Ag2Co6CuIrAl6 (I4mm)

This crystal was derived from RuCo3CuAl3 (P4mm; itself made from CuAl3 by substitution) by replacing Ru by Ag, then replacing 50% of the Cu by Ir in an ordered pattern.

Method
Our DFT code relaxed the cell in r2SCAN, with our DFT code's soft PAW datasets, plane waves to 500 eV, Gaussian smearing of 0.1 eV. A copy was also relaxed with PBEsol (our DFT code) and the machine-learned potential SevenNet-l3i5.

Computing times, on virtual CPUs of a shared AMD EPYC server
Method | k-points | One run
r2SCAN (our DFT code) | 8×8×8 | 6 min on 4 CPUs
r2SCAN (VASP) | 8×8×8 | not given
PBEsol (our DFT code) | 8×8×8 | 3.3 min on 2 CPUs
r2SCAN (our DFT code, second run) | 8×8×8 | 5.4 min on 2 CPUs
SevenNet-l3i5 | n/a | under 1 s on 1 CPU
PBEsol+DMFT (w2dynamics) | 8×8×8 | not given
One run is the wall time to compute the 16-atom cell from scratch, at fixed geometry with those k-points, plus any analysis of its bands, orbitals and charges, which differs between methods. DMFT's k-points and times are for primitive cells, which can have fewer atoms, and one run covers its bands and all the iterations of its loop.

A machine-learned potential finds that this structure, once disturbed, distorts and gains at least 24 meV per atom. r2SCAN tends to overstate a metal's moments. The density of states is a broadened average over interpolated bands, and can be 20% or more from the value at the Fermi level itself. The spins were started parallel, and another order may lie lower.

Structure
The crystal is tetragonal (I4mm). Its primitive cell in extended XYZ format, in Å:
16
Lattice="-3.0524 3.0524 0 -3.0524 -3.0524 0 3.0524 0 11.4013" pbc="T T T"
Al 0 0 2.434
Al -3.052 0 2.439
Al -1.526 -1.526 4.115
Al -1.526 1.526 4.115
Al -1.526 -1.526 7.521
Al -1.526 1.526 7.521
Co -1.526 -1.526 1.386
Co -1.526 1.526 1.386
Co 0 0 8.749
Co -3.052 0 8.71
Co -1.526 -1.526 10.042
Co -1.526 1.526 10.042
Ir -3.052 0 11.277
Cu 0 0 11.355
Ag 0 0 5.759
Ag -3.052 0 5.76

Properties
Formation energy (eV/atom): r2SCAN gives −0.083, PBEsol gives −0.071, SevenNet-l3i5 gives −0.135
Spin moment per atom (μB): r2SCAN gives 0.58, PBEsol gives 0.48
Volume per atom (Å³): r2SCAN gives 13.28, PBEsol gives 13.02, SevenNet-l3i5 gives 13.61
Density of states within 0.4 eV of E_F (states/eV per atom): r2SCAN gives 0.41, PBEsol gives 0.78

It has no band gap in r2SCAN. Dynamical mean-field theory (PBEsol+DMFT in w2dynamics; U = 7.3 eV and J = 0.88 eV on Co d) describes the paramagnet at 600 K. Such results depend on U and J. The paramagnet is a metal whose quasiparticles are damped, so its mass enhancement is rough. It has a mass enhancement of 3.2 and unscreened d moments of up to 1.3 μB.

Stability
At 0 K, SevenNet-l3i5 finds it unstable, with imaginary vibration at the zone centre (down to 39i cm⁻¹).